Relaxed structures: WMoSe3Te

In WMoSe3Te, one Te atom in 6 (next to 3 Mo) was replaced by As, Sb or I. All runs used one cell of 36 atoms, in which the atoms and the lattice relaxed.

As substituting for Te (next to 3 Mo) in WMoSe3Te (P3m1), 1 in 6, relaxed in PBE+D3(BJ) (GPAW):
{"group": "P31m", "cell": {"a": 5.743, "c": 25.833}, "sites": [["As", "1a", 0, 0, 0.4383], ["Mo", "1a", 0, 0, 0.1282], ["Mo", "2b", "1/3", "2/3", 0.1281], ["Mo", "3c", 0, 0.327, 0.3701], ["Se", "1a", 0, 0, 0.3054], ["Se", "1a", 0, 0, 0.8058], ["Se", "2b", "1/3", "2/3", 0.3069], ["Se", "2b", "1/3", "2/3", 0.8058], ["Se", "3c", 0, 0.3318, 0.5611], ["Se", "3c", 0, 0.3333, 0.0639], ["Se", "3c", 0, 0.3335, 0.1925], ["Se", "3c", 0, 0.3338, 0.6905], ["Te", "1a", 0, 0, 0.9439], ["Te", "2b", "1/3", "2/3", 0.4435], ["Te", "2b", "1/3", "2/3", 0.9439], ["W", "1a", 0, 0, 0.6261], ["W", "2b", "1/3", "2/3", 0.6258], ["W", "3c", 0, 0.3333, 0.8699]]}

Sb substituting for Te (next to 3 Mo) in WMoSe3Te (P3m1), 1 in 6, spin-polarized, relaxed in PBE+D3(BJ) (GPAW):
{"group": "P31m", "cell": {"a": 5.75, "c": 25.947}, "sites": [["Mo", "1a", 0, 0, 0.1272], ["Mo", "2b", "1/3", "2/3", 0.1272], ["Mo", "3c", 0, 0.3329, 0.3674], ["Sb", "1a", 0, 0, 0.4454], ["Se", "1a", 0, 0, 0.3048], ["Se", "1a", 0, 0, 0.8066], ["Se", "2b", "1/3", "2/3", 0.3044], ["Se", "2b", "1/3", "2/3", 0.8065], ["Se", "3c", 0, 0.3332, 0.692], ["Se", "3c", 0, 0.3333, 0.5633], ["Se", "3c", 0, 0.3333, 0.1912], ["Se", "3c", 0, 0.3333, 0.0633], ["Te", "1a", 0, 0, 0.9439], ["Te", "2b", "1/3", "2/3", 0.4414], ["Te", "2b", "1/3", "2/3", 0.9439], ["W", "1a", 0, 0, 0.6276], ["W", "2b", "1/3", "2/3", 0.6278], ["W", "3c", 0, 0.3333, 0.8702]]}

I substituting for Te (next to 3 Mo) in WMoSe3Te (P3m1), 1 in 6, spin-polarized, relaxed in PBE+D3(BJ) (GPAW):
{"group": "P31m", "cell": {"a": 5.762, "c": 26.007}, "sites": [["I", "1a", 0, 0, 0.4446], ["Mo", "1a", 0, 0, 0.1264], ["Mo", "2b", "1/3", "2/3", 0.1265], ["Mo", "3c", 0, 0.3383, 0.3686], ["Se", "1a", 0, 0, 0.3062], ["Se", "1a", 0, 0, 0.8068], ["Se", "2b", "1/3", "2/3", 0.305], ["Se", "2b", "1/3", "2/3", 0.8068], ["Se", "3c", 0, 0.3332, 0.1903], ["Se", "3c", 0, 0.3333, 0.6915], ["Se", "3c", 0, 0.3334, 0.0628], ["Se", "3c", 0, 0.3336, 0.5632], ["Te", "1a", 0, 0, 0.9437], ["Te", "2b", "1/3", "2/3", 0.4429], ["Te", "2b", "1/3", "2/3", 0.9437], ["W", "1a", 0, 0, 0.6273], ["W", "2b", "1/3", "2/3", 0.6273], ["W", "3c", 0, 0.3333, 0.8704]]}
